Relaxed structures: Ti3TaCo12

Biaxial strain was applied to Ti3TaCo12 in the (0001) plane. Positive strain is tensile. Indices refer to the conventional cell of the ordered crystal (R-3m). On the cubic axes of the simpler crystal in which Ti and Ta aren't told apart, (0001) is of the type {111}. The atoms and the rest of the lattice relaxed, so that the only stress is the imposed one.

Ti3TaCo12 (R-3m), -1.2% biaxial strain in the (0001) plane, relaxed in LDA (Quantum ESPRESSO):
{"group": "R-3m", "cell": {"a": 4.898, "c": 24.423}, "sites": [["Co", "9d", 0, 0.5, 0.5], ["Co", "9e", 0, 0.5, 0], ["Co", "18h", 0.0021, 0.5011, 0.2491], ["Ta", "3a", 0, 0, 0], ["Ti", "3b", 0, 0, 0.5], ["Ti", "6c", 0, 0, 0.2498]]}

Ti3TaCo12 (R-3m), +1.2% biaxial strain in the (0001) plane, relaxed in LDA (Quantum ESPRESSO):
{"group": "R-3m", "cell": {"a": 5.017, "c": 24.109}, "sites": [["Co", "9d", 0, 0.5, 0.5], ["Co", "9e", 0, 0.5, 0], ["Co", "18h", 0.0026, 0.5013, 0.2492], ["Ta", "3a", 0, 0, 0], ["Ti", "3b", 0, 0, 0.5], ["Ti", "6c", 0, 0, 0.2498]]}

Ti3TaCo12 (R-3m), +2.4% biaxial strain in the (0001) plane, relaxed in LDA (Quantum ESPRESSO):
{"group": "R-3m", "cell": {"a": 5.077, "c": 23.945}, "sites": [["Co", "9d", 0, 0.5, 0.5], ["Co", "9e", 0, 0.5, 0], ["Co", "18h", 0.0028, 0.5014, 0.2492], ["Ta", "3a", 0, 0, 0], ["Ti", "3b", 0, 0, 0.5], ["Ti", "6c", 0, 0, 0.2498]]}

Ti3TaCo12 (R-3m), +2.4% biaxial strain in the (0001) plane, other dimensions held, relaxed in LDA (Quantum ESPRESSO):
{"group": "R-3m", "cell": {"a": 5.077, "c": 24.269}, "sites": [["Co", "9d", 0, 0.5, 0.5], ["Co", "9e", 0, 0.5, 0], ["Co", "18h", 0.0024, 0.5012, 0.2493], ["Ta", "3a", 0, 0, 0], ["Ti", "3b", 0, 0, 0.5], ["Ti", "6c", 0, 0, 0.2498]]}
